Relaxed structures: FeNiAl2

In FeNiAl2, every Fe atom was replaced by Cr, Mn, Co or Ru. Each began in the structure of FeNiAl2, and the atoms and the lattice relaxed within its symmetry.

FeNiAl2 (P4/mmm), relaxed in MS0 (VASP):
{"group": "P4/mmm", "cell": {"a": 2.88, "c": 5.58}, "sites": [["Al", "2g", 0, 0, 0.2598], ["Fe", "1d", 0.5, 0.5, 0.5], ["Ni", "1c", 0.5, 0.5, 0]]}

CrNiAl2 (P4/mmm), spin-polarized, relaxed in PBEsol (our DFT code):
{"group": "P4/mmm", "cell": {"a": 2.891, "c": 5.973}, "sites": [["Al", "2g", 0, 0, 0.2382], ["Cr", "1d", 0.5, 0.5, 0.5], ["Ni", "1c", 0.5, 0.5, 0]]}

CrNiAl2 (P4/mmm), spin-polarized, relaxed in MS0 (VASP):
{"group": "P4/mmm", "cell": {"a": 2.938, "c": 5.879}, "sites": [["Al", "2g", 0, 0, 0.2369], ["Cr", "1d", 0.5, 0.5, 0.5], ["Ni", "1c", 0.5, 0.5, 0]]}

MnNiAl2 (P4/mmm), spin-polarized, relaxed in r2SCAN (our DFT code):
{"group": "P4/mmm", "cell": {"a": 2.803, "c": 6.47}, "sites": [["Al", "2g", 0, 0, 0.2295], ["Mn", "1d", 0.5, 0.5, 0.5], ["Ni", "1c", 0.5, 0.5, 0]]}

MnNiAl2 (P4/mmm), spin-polarized, relaxed in MS0 (VASP):
{"group": "P4/mmm", "cell": {"a": 2.772, "c": 6.424}, "sites": [["Al", "2g", 0, 0, 0.2355], ["Mn", "1d", 0.5, 0.5, 0.5], ["Ni", "1c", 0.5, 0.5, 0]]}

MnNiAl2 (P4/mmm), spin-polarized, relaxed in HSE06 (our DFT code):
{"group": "P4/mmm", "cell": {"a": 2.855, "c": 6.565}, "sites": [["Al", "2g", 0, 0, 0.219], ["Mn", "1d", 0.5, 0.5, 0.5], ["Ni", "1c", 0.5, 0.5, 0]]}

CoNiAl2 (P4/mmm), relaxed in r2SCAN (our DFT code):
{"group": "P4/mmm", "cell": {"a": 2.821, "c": 5.785}, "sites": [["Al", "2g", 0, 0, 0.2534], ["Co", "1d", 0.5, 0.5, 0.5], ["Ni", "1c", 0.5, 0.5, 0]]}

CoNiAl2 (P4/mmm), relaxed in MS0 (VASP):
{"group": "P4/mmm", "cell": {"a": 2.808, "c": 5.818}, "sites": [["Al", "2g", 0, 0, 0.2519], ["Co", "1d", 0.5, 0.5, 0.5], ["Ni", "1c", 0.5, 0.5, 0]]}

CoNiAl2 (P4/mmm), relaxed in HSE06 (our DFT code):
{"group": "P4/mmm", "cell": {"a": 2.789, "c": 5.885}, "sites": [["Al", "2g", 0, 0, 0.2549], ["Co", "1d", 0.5, 0.5, 0.5], ["Ni", "1c", 0.5, 0.5, 0]]}

RuNiAl2 (P4/mmm), relaxed in r2SCAN (our DFT code):
{"group": "P4/mmm", "cell": {"a": 2.977, "c": 5.679}, "sites": [["Al", "2g", 0, 0, 0.2504], ["Ni", "1c", 0.5, 0.5, 0], ["Ru", "1d", 0.5, 0.5, 0.5]]}

RuNiAl2 (P4/mmm), relaxed in MS0 (VASP):
{"group": "P4/mmm", "cell": {"a": 2.977, "c": 5.661}, "sites": [["Al", "2g", 0, 0, 0.25], ["Ni", "1c", 0.5, 0.5, 0], ["Ru", "1d", 0.5, 0.5, 0.5]]}

RuNiAl2 (P4/mmm), relaxed in HSE06 (our DFT code):
{"group": "P4/mmm", "cell": {"a": 2.977, "c": 5.659}, "sites": [["Al", "2g", 0, 0, 0.253], ["Ni", "1c", 0.5, 0.5, 0], ["Ru", "1d", 0.5, 0.5, 0.5]]}
